Relaxed structures: ScZrRuRh

In ScZrRuRh, every Rh atom was replaced by Cu or Au. Each began in the structure of ScZrRuRh, and the atoms and the lattice relaxed within its symmetry.

ScZrRuRh (P4mm), relaxed in PBEsol (our DFT code):
{"group": "P4mm", "cell": {"a": 3.22, "c": 6.395}, "sites": [["Rh", "1b", 0.5, 0.5, 0.748], ["Ru", "1b", 0.5, 0.5, 0.2514], ["Sc", "1a", 0, 0, 0.0014], ["Zr", "1a", 0, 0, 0.4938]]}

ScZrRuRh (P4mm), relaxed in vdW-DF3-opt2 (Quantum ESPRESSO):
{"group": "P4mm", "cell": {"a": 3.235, "c": 6.424}, "sites": [["Rh", "1b", 0.5, 0.5, 0.7485], ["Ru", "1b", 0.5, 0.5, 0.2511], ["Sc", "1a", 0, 0, 0.0013], ["Zr", "1a", 0, 0, 0.4937]]}

ScZrRuRh (P4mm), relaxed in r2SCAN+rVV10 (our DFT code):
{"group": "P4mm", "cell": {"a": 3.238, "c": 6.423}, "sites": [["Rh", "1b", 0.5, 0.5, 0.7478], ["Ru", "1b", 0.5, 0.5, 0.2518], ["Sc", "1a", 0, 0, 0.0011], ["Zr", "1a", 0, 0, 0.4939]]}

ScZrRuCu (P4mm), relaxed in PBEsol (our DFT code):
{"group": "P4mm", "cell": {"a": 3.218, "c": 6.427}, "sites": [["Cu", "1b", 0.5, 0.5, 0.7498], ["Ru", "1b", 0.5, 0.5, 0.253], ["Sc", "1a", 0, 0, 0.0006], ["Zr", "1a", 0, 0, 0.4912]]}

ScZrRuCu (P4mm), relaxed in vdW-DF3-opt2 (Quantum ESPRESSO):
{"group": "P4mm", "cell": {"a": 3.23, "c": 6.454}, "sites": [["Cu", "1b", 0.5, 0.5, 0.7508], ["Ru", "1b", 0.5, 0.5, 0.2522], ["Sc", "1a", 0, 0, 0.0003], ["Zr", "1a", 0, 0, 0.4913]]}

ScZrRuCu (P4mm), relaxed in r2SCAN+rVV10 (our DFT code):
{"group": "P4mm", "cell": {"a": 3.24, "c": 6.449}, "sites": [["Cu", "1b", 0.5, 0.5, 0.7493], ["Ru", "1b", 0.5, 0.5, 0.2542], ["Sc", "1a", 0, 0, 0.9996], ["Zr", "1a", 0, 0, 0.4915]]}

ScZrRuAu (P4mm), relaxed in PBEsol (our DFT code):
{"group": "P4mm", "cell": {"a": 3.225, "c": 6.846}, "sites": [["Au", "1b", 0.5, 0.5, 0.7545], ["Ru", "1b", 0.5, 0.5, 0.2496], ["Sc", "1a", 0, 0, 0.0138], ["Zr", "1a", 0, 0, 0.4766]]}

ScZrRuAu (P4mm), relaxed in vdW-DF3-opt2 (Quantum ESPRESSO):
{"group": "P4mm", "cell": {"a": 3.229, "c": 6.932}, "sites": [["Au", "1b", 0.5, 0.5, 0.7558], ["Ru", "1b", 0.5, 0.5, 0.2483], ["Sc", "1a", 0, 0, 0.0151], ["Zr", "1a", 0, 0, 0.4754]]}

ScZrRuAu (P4mm), held on the lattice of ScZrRuRh, relaxed in r2SCAN (our DFT code):
{"group": "P4mm", "cell": {"a": 3.248, "c": 6.447}, "sites": [["Au", "1b", 0.5, 0.5, 0.756], ["Ru", "1b", 0.5, 0.5, 0.249], ["Sc", "1a", 0, 0, 0.0079], ["Zr", "1a", 0, 0, 0.4817]]}

ScZrRuAu (P4mm), held on the lattice of ScZrRuRh, relaxed in PBEsol (our DFT code):
{"group": "P4mm", "cell": {"a": 3.22, "c": 6.395}, "sites": [["Au", "1b", 0.5, 0.5, 0.7565], ["Ru", "1b", 0.5, 0.5, 0.2474], ["Sc", "1a", 0, 0, 0.0088], ["Zr", "1a", 0, 0, 0.4819]]}

ScZrRuAu (P4mm), held on the lattice of ScZrRuRh, relaxed in vdW-DF3-opt2 (Quantum ESPRESSO):
{"group": "P4mm", "cell": {"a": 3.235, "c": 6.424}, "sites": [["Au", "1b", 0.5, 0.5, 0.7569], ["Ru", "1b", 0.5, 0.5, 0.2472], ["Sc", "1a", 0, 0, 0.0088], ["Zr", "1a", 0, 0, 0.4817]]}
